Computed properties of WPO4 (I41/a)

This crystal was modelled from WBiO4 (I41/a) by replacing Bi by P.

VASP relaxed the cell in PBEsol, with PBE PAW potentials (O, P, W_sv), a 520 eV cutoff, Gaussian smearing of 0.1 eV.

Computing times, on virtual CPUs of a shared server
Method | k-points | One run
PBEsol (VASP) | 9×9×9 | 3.7 min on 2 CPUs
One run is the wall time to compute the 12-atom cell from scratch, at fixed geometry with those k-points, plus any analysis of its bands, orbitals and charges, which differs between methods.

An atom moved by 0.9 Å as the cell relaxed, so its bonds may not be those that it was built with. A machine-learned potential finds that this structure, once disturbed, distorts and gains at least 138 meV per atom. The density of states is a broadened average over interpolated bands, and can be 20% or more from the value at the Fermi level itself. The orbitals' densities at the program's own Fermi level add up to more than the PBEsol density of states. Two such values in three are over 10% too low, and some by half. The formation energy's elemental references include orthorhombic P.

{"space_group": "I41/a (No. 88, origin choice 1)", "abc_angstrom": [4.754, 4.754, 9.978], "angles": [90, 90, 90], "sites": [["O", "16f", 0.2501, 0.3655, 0.0828], ["W", "4a", 0, 0, 0], ["P", "4b", 0, 0, 0.5]]}

Method | Formation energy (eV/atom) | Volume per atom (Å³) | Density of states within 0.4 eV of E_F (states/eV per atom)
PBEsol | −1.405 | 9.40 | 0.55

It has no band gap in PBEsol, and the states at the Fermi level are mainly W d. The machine-learned potential PET-OMat-S has no result, as it relaxes the crystal to another structure.